In3AsSbP (Cmc21)

In3AsSbP was derived from In3AsSb2 (Cmc21; itself made from InSb by substitution) by replacing 50% of the Sb by P in an ordered pattern.

Method
The geometry is from PBE (420 eV cutoff) under symmetry constraints. Values from the machine-learned potential PET-OMat-S follow a separate relaxation.

Computing times, on virtual CPUs of a shared Intel Xeon (Granite Rapids) server
Method | k-points | One run
PBE | 8×8×2 | 2.4 min on 2 CPUs
r2SCAN | 8×8×2 | 3.9 min on 1 CPU
PET-OMat-S | n/a | under 1 s on 1 CPU
One run is the wall time to compute the 12-atom cell from scratch, at fixed geometry with those k-points, plus any analysis of its bands, orbitals and charges, which differs between methods.

The density of states is a broadened average over interpolated bands, and can be 20% or more from the value at the Fermi level itself. The formation energy's elemental references include orthorhombic P.

Structure
data_In3AsSbP
_symmetry_space_group_name_H-M 'Cmc21'
_symmetry_Int_Tables_number 36
_cell_length_a 5.822
_cell_length_b 5.825
_cell_length_c 18.122
_cell_angle_alpha 90
_cell_angle_beta 90
_cell_angle_gamma 90
loop_
_atom_site_label
_atom_site_fract_x
_atom_site_fract_y
_atom_site_fract_z
As1 0 0.0061 0.4192
In1 0 0.0103 0.7531
In2 0 0.5058 0.4031
In3 0 0.5094 0.1047
P1 0 0.4872 0.2508
Sb1 0 0.0092 0.0691

Stability
At 0 K, PET-OMat-S finds a vibration that is very soft or unstable.

Properties
Property | PBE | PET-OMat-S
Formation energy (eV/atom) | 0.006 | 0.004
Volume per atom (Å³) | 25.61 | 25.69
Density of states within 0.4 eV of E_F (states/eV per atom) | 0.42 | n/a

It has no band gap in PBE.